Relaxed structures: Hf4SSe6Te

One point defect at a time was put into Hf4SSe6Te: Se vacancy (site 1 of 6); Se vacancy (site 5 of 6); Hf vacancy (site 2 of 4). The perfect cell has 36 atoms. Its lattice was held, and the atoms relaxed.

A neutral Se vacancy (site 1 of 6) in Hf4SSe6Te (P3m1), 36-atom cell, relaxed in r2SCAN+D3(BJ):
{"group": "P31m", "cell": {"a": 6.511, "c": 24.998}, "sites": [["Hf", "3c", 0, 0.6097, 0.2622], ["Hf", "3c", 0, 0.6665, 0.0105], ["Hf", "3c", 0, 0.6666, 0.4953], ["Hf", "3c", 0, "2/3", 0.7438], ["S", "3c", 0, 0.2921, 0.3099], ["Se", "1a", 0, 0, 0.4333], ["Se", "1a", 0, 0, 0.6816], ["Se", "2b", "1/3", "2/3", 0.1933], ["Se", "2b", "1/3", "2/3", 0.4327], ["Se", "2b", "1/3", "2/3", 0.6816], ["Se", "3c", 0, 0.333, 0.0713], ["Se", "3c", 0, 0.3333, 0.8061], ["Se", "3c", 0, 0.3334, 0.5574], ["Te", "1a", 0, 0, 0.9358], ["Te", "2b", "1/3", "2/3", 0.9358]]}

A neutral Se vacancy (site 1 of 6) in Hf4SSe6Te (P3m1), 36-atom cell, relaxed in rVV10:
{"group": "P31m", "cell": {"a": 6.58, "c": 24.982}, "sites": [["Hf", "3c", 0, 0.6101, 0.2622], ["Hf", "3c", 0, 0.6665, 0.4952], ["Hf", "3c", 0, 0.6665, 0.0108], ["Hf", "3c", 0, "2/3", 0.7436], ["S", "3c", 0, 0.2931, 0.3108], ["Se", "1a", 0, 0, 0.432], ["Se", "1a", 0, 0, 0.6802], ["Se", "2b", "1/3", "2/3", 0.1917], ["Se", "2b", "1/3", "2/3", 0.4313], ["Se", "2b", "1/3", "2/3", 0.6802], ["Se", "3c", 0, 0.3329, 0.0728], ["Se", "3c", 0, 0.3333, 0.8073], ["Se", "3c", 0, 0.3334, 0.5586], ["Te", "1a", 0, 0, 0.9346], ["Te", "2b", "1/3", "2/3", 0.9346]]}

A neutral Se vacancy (site 5 of 6) in Hf4SSe6Te (P3m1), 36-atom cell, relaxed in r2SCAN+D3(BJ):
{"group": "P31m", "cell": {"a": 6.511, "c": 24.998}, "sites": [["Hf", "3c", 0, 0.3333, 0.0106], ["Hf", "3c", 0, 0.3334, 0.7442], ["Hf", "3c", 0, 0.3337, 0.2575], ["Hf", "3c", 0, 0.3861, 0.4922], ["S", "1a", 0, 0, 0.3116], ["S", "2b", "1/3", "2/3", 0.3121], ["Se", "1a", 0, 0, 0.071], ["Se", "1a", 0, 0, 0.8063], ["Se", "2b", "1/3", "2/3", 0.071], ["Se", "2b", "1/3", "2/3", 0.5602], ["Se", "2b", "1/3", "2/3", 0.8063], ["Se", "3c", 0, 0.6667, 0.1945], ["Se", "3c", 0, 0.6672, 0.6817], ["Se", "3c", 0, 0.6994, 0.4345], ["Te", "3c", 0, "2/3", 0.9357]]}

A neutral Se vacancy (site 5 of 6) in Hf4SSe6Te (P3m1), 36-atom cell, relaxed in rVV10:
{"group": "P31m", "cell": {"a": 6.58, "c": 24.982}, "sites": [["Hf", "3c", 0, 0.3333, 0.0109], ["Hf", "3c", 0, 0.3334, 0.7438], ["Hf", "3c", 0, 0.3339, 0.258], ["Hf", "3c", 0, 0.3858, 0.4924], ["S", "1a", 0, 0, 0.3126], ["S", "2b", "1/3", "2/3", 0.3133], ["Se", "1a", 0, 0, 0.0725], ["Se", "1a", 0, 0, 0.8073], ["Se", "2b", "1/3", "2/3", 0.0725], ["Se", "2b", "1/3", "2/3", 0.5617], ["Se", "2b", "1/3", "2/3", 0.8073], ["Se", "3c", 0, 0.6667, 0.1936], ["Se", "3c", 0, 0.6674, 0.68], ["Se", "3c", 0, 0.6986, 0.4332], ["Te", "3c", 0, 0.6667, 0.9344]]}

A neutral Hf vacancy (site 2 of 4) in Hf4SSe6Te (P3m1), 36-atom cell, relaxed in r2SCAN+D3(BJ):
{"group": "P31m", "cell": {"a": 6.511, "c": 24.998}, "sites": [["Hf", "1a", 0, 0, 0.0032], ["Hf", "1a", 0, 0, 0.4987], ["Hf", "1a", 0, 0, 0.7411], ["Hf", "2b", "1/3", "2/3", 0.0034], ["Hf", "2b", "1/3", "2/3", 0.2766], ["Hf", "2b", "1/3", "2/3", 0.4987], ["Hf", "2b", "1/3", "2/3", 0.7411], ["S", "3c", 0, 0.6567, 0.3221], ["Se", "3c", 0, 0.3332, 0.4374], ["Se", "3c", 0, 0.3334, 0.6795], ["Se", "3c", 0, 0.4669, 0.192], ["Se", "3c", 0, 0.6666, 0.5614], ["Se", "3c", 0, 0.6667, 0.8035], ["Se", "3c", 0, 0.6675, 0.0629], ["Te", "3c", 0, 0.3338, 0.9277]]}

A neutral Hf vacancy (site 2 of 4) in Hf4SSe6Te (P3m1), 36-atom cell, relaxed in rVV10:
{"group": "P31m", "cell": {"a": 6.58, "c": 24.982}, "sites": [["Hf", "1a", 0, 0, 0.0039], ["Hf", "1a", 0, 0, 0.4984], ["Hf", "1a", 0, 0, 0.741], ["Hf", "2b", "1/3", "2/3", 0.0039], ["Hf", "2b", "1/3", "2/3", 0.277], ["Hf", "2b", "1/3", "2/3", 0.4984], ["Hf", "2b", "1/3", "2/3", 0.741], ["S", "3c", 0, 0.6583, 0.3226], ["Se", "3c", 0, 0.3331, 0.4359], ["Se", "3c", 0, 0.3334, 0.6781], ["Se", "3c", 0, 0.4664, 0.1908], ["Se", "3c", 0, 0.6666, 0.5624], ["Se", "3c", 0, 0.6667, 0.8047], ["Se", "3c", 0, 0.6673, 0.0647], ["Te", "3c", 0, 0.3336, 0.9268]]}
